NaMn3F7 (Imma)

The starting structure is that of NaCu3F7 (C2/c), with Cu replaced by Mn.

Method
VASP relaxed the atoms and the lattice in PBE+U, with PBE PAW potentials (F, Na_pv, Mn_pv), a 520 eV cutoff, Gaussian smearing of 0.05 eV, U = 3.9 eV on Mn d and 4×4×4 k-points along the computed cell's own vectors. r2SCAN was run once at that geometry, with no U, from the same starting spins. The spins are collinear and spin–orbit coupling is left out, so no moment has an orbital part. An atom's moment is the part within a sphere round it, so the atoms' moments needn't add up to the cell's. In a test, such moments on V to Ni lay typically 0.2 to 0.4 μB from measured ordered moments. In a test, a search of spin orders like the one below ended with antiparallel spins for three in four known antiferromagnets, and with parallel ones for seven in eight ferromagnets.

Computing times, on virtual CPUs of a shared Intel Xeon server
Method | k-points | Work | Runs | Total CPU time
PBE+U (VASP) | 4×4×4 | 1 cell of 22 atoms, relaxed | 6 | 4.1 h
r2SCAN (VASP) | 4×4×4 | 1 cell of 22 atoms, fixed geometry | 1 | 1.7 h
A total includes any relaxation, mostly from another method's geometry, and further runs for band edges, spin states, other properties or references, whose cells and meshes can differ.

A machine-learned potential finds that the relaxed structure, once disturbed, distorts and gains about 32 meV per atom or more. The PBE+U formation energy is against the pure elements, each relaxed by the same method but with no U on Mn. It includes the fitted corrections of Wang et al. (2021) that the Materials Project uses: −0.462 eV for each F and −1.668 eV for each Mn. In a test on known compounds, such values lay typically 0.05 eV per atom from measured enthalpies, and over 0.18 in one case of ten. It doesn't show whether the crystal is stable against other compounds.

Structure
The crystal is orthorhombic (Imma). Its 22-atom cell in extended XYZ format, in Å:
22
Lattice="6.5713 -3.794 -0.2064 6.5713 3.794 -0.2064 -4.0448 0 6.2761" pbc="T T T"
F 5.56 -3.075 1.363
F 3.538 3.075 4.501
F 4.083 -0.081 0.411
F 7.037 -0.081 2.315
F 5.015 0.081 5.453
F 2.06 0.081 3.549
F 7.717 2.225 0.722
F 3.403 2.225 2.003
F 1.208 2.225 5.41
F 5.868 2.225 3.592
F 7.89 -2.225 0.454
F 3.23 -2.225 2.272
F 5.695 -2.225 3.86
F 1.381 -2.225 5.141
Na 6.571 0 -0.206
Na 4.549 0 2.932
Mn 1.263 -1.897 3.035
Mn 3.286 1.897 -0.103
Mn -2.022 0 3.138
Mn 0 0 0
Mn 1.263 1.897 3.035
Mn 3.286 -1.897 -0.103

Spin moments in μB, in the same order of atoms:
PBE+U: 0.00 0.00 0.00 0.00 0.00 0.00 −0.01 0.03 −0.01 0.03 −0.01 0.03 0.03 −0.01 0.00 0.00 4.67 4.67 4.65 −4.65 −4.68 −4.68
r2SCAN: −0.01 −0.01 0.00 0.00 0.00 0.00 −0.02 0.04 −0.02 0.04 −0.02 0.04 0.04 −0.02 0.00 0.00 4.61 4.61 4.59 −4.58 −4.62 −4.62

Results
Net spin moment of the 22-atom cell: PBE+U gives 0.00 μB, r2SCAN gives 0.00 μB
Formation energy: PBE+U gives −2.916 eV/atom
Volume: PBE+U gives 13.94 Å³ per atom

In PBE+U the state given has antiparallel spins that cancel, and a gap at the computed k-points. Its spins started with sizes of 5 μB on Mn. The crystal was first relaxed from a start with parallel spins, and two other patterns of signs were then tried at that geometry. The lower lay 12 meV per atom of Mn below the first state, so it was relaxed in its turn and is the one given. The first had parallel spins, with a net moment of 30.00 μB for this cell. An order that wasn't tried may lie lower. The relaxation kept the symmetry of the atoms and their starting spins. Any distortions of under 0.02 Å were then averaged out. The crystal started in the space group C2/c and ended in Imma. That change may belong to this one state at 0 K, and need not be seen in a sample.